Relaxed structures: Mg2Ir3Zn3

Films of Mg2Ir3Zn3 with (010) faces were cut to different thicknesses. Each has the bulk's composition, and bare surfaces. Indices refer to the conventional cell of the ordered crystal (Amm2). On the hexagonal axes of the simpler crystal in which Mg and Zn aren't told apart, (010) is of the type {10-10}. The in-plane lattice was held at the bulk's, and all atoms relaxed.

The (010) surface of Mg2Ir3Zn3 (Amm2), 5.9 Å film, relaxed in r2SCAN:
8
Lattice="6.9989 0 0 0 2.8659 0 0 0 17.339" pbc="T T F"
Ir 5.741 1.433 6.554
Zn 0.789 0 6.863
Mg 3.581 0 7.131
Zn 5.929 0 8.669
Ir 1.896 1.433 8.669
Mg 3.581 0 10.208
Zn 0.789 0 10.476
Ir 5.741 1.433 10.785

The (010) surface of Mg2Ir3Zn3 (Amm2), 5.9 Å film, relaxed in PBEsol:
8
Lattice="6.9914 0 0 0 2.8434 0 0 0 17.339" pbc="T T F"
Ir 5.735 1.422 6.553
Zn 0.797 0 6.815
Mg 3.57 0 7.155
Zn 5.976 0 8.669
Ir 1.835 1.422 8.669
Mg 3.57 0 10.184
Zn 0.797 0 10.524
Ir 5.735 1.422 10.786

The (010) surface of Mg2Ir3Zn3 (Amm2), 11.8 Å film, relaxed in r2SCAN:
16
Lattice="6.9989 0 0 0 2.8659 0 0 0 23.2625" pbc="T T F"
Zn 0.758 0 6.729
Ir 5.704 1.433 6.758
Mg 3.54 0 7.14
Ir 1.786 1.433 8.557
Zn 6.067 0 8.822
Mg 3.536 0 10.148
Zn 0.907 0 10.574
Ir 5.747 1.433 10.983
Ir 2.248 1.433 12.279
Zn 4.406 0 12.689
Mg 0.037 0 13.115
Zn 2.567 0 14.441
Ir 5.285 1.433 14.706
Mg 0.041 0 16.123
Zn 4.257 0 16.533
Ir 2.205 1.433 16.505

The (010) surface of Mg2Ir3Zn3 (Amm2), 11.8 Å film, relaxed in PBEsol:
16
Lattice="6.9914 0 0 0 2.8434 0 0 0 23.2625" pbc="T T F"
Zn 0.757 0 6.685
Ir 5.696 1.422 6.766
Mg 3.521 0 7.134
Ir 1.74 1.422 8.549
Zn 6.094 0 8.823
Mg 3.538 0 10.123
Zn 0.917 0 10.589
Ir 5.752 1.422 10.98
Ir 2.256 1.422 12.283
Zn 4.413 0 12.673
Mg 0.042 0 13.139
Zn 2.599 0 14.44
Ir 5.236 1.422 14.714
Mg 0.025 0 16.129
Ir 2.2 1.422 16.497
Zn 4.253 0 16.577

The (010) surface of Mg2Ir3Zn3 (Amm2), 17.8 Å film, relaxed in r2SCAN:
24
Lattice="6.9989 0 0 0 2.8659 0 0 0 29.1861" pbc="T T F"
Zn 0.76 0 6.723
Ir 5.704 1.433 6.738
Mg 3.538 0 7.155
Ir 1.769 1.433 8.568
Zn 6.086 0 8.809
Mg 3.523 0 10.144
Zn 0.924 0 10.611
Ir 5.745 1.433 10.946
Ir 2.214 1.433 12.39
Zn 4.373 0 12.638
Mg 0.009 0 13.115
Zn 2.63 0 14.593
Ir 5.217 1.433 14.593
Mg 0.009 0 16.071
Zn 4.373 0 16.548
Ir 2.214 1.433 16.796
Ir 5.745 1.433 18.24
Zn 0.924 0 18.575
Mg 3.523 0 19.042
Zn 6.086 0 20.377
Ir 1.769 1.433 20.618
Mg 3.538 0 22.032
Ir 5.704 1.433 22.448
Zn 0.76 0 22.463

The (010) surface of Mg2Ir3Zn3 (Amm2), 17.8 Å film, relaxed in PBEsol:
24
Lattice="6.9914 0 0 0 2.8434 0 0 0 29.1861" pbc="T T F"
Zn 0.765 0 6.677
Ir 5.7 1.422 6.743
Mg 3.522 0 7.145
Ir 1.725 1.422 8.56
Zn 6.113 0 8.806
Mg 3.525 0 10.117
Zn 0.934 0 10.622
Ir 5.747 1.422 10.942
Ir 2.216 1.422 12.395
Zn 4.37 0 12.617
Mg 0.005 0 13.124
Zn 2.636 0 14.593
Ir 5.173 1.422 14.593
Mg 0.005 0 16.062
Zn 4.37 0 16.569
Ir 2.216 1.422 16.791
Ir 5.747 1.422 18.244
Zn 0.934 0 18.565
Mg 3.525 0 19.069
Zn 6.113 0 20.38
Ir 1.725 1.422 20.626
Mg 3.522 0 22.041
Ir 5.7 1.422 22.443
Zn 0.765 0 22.509
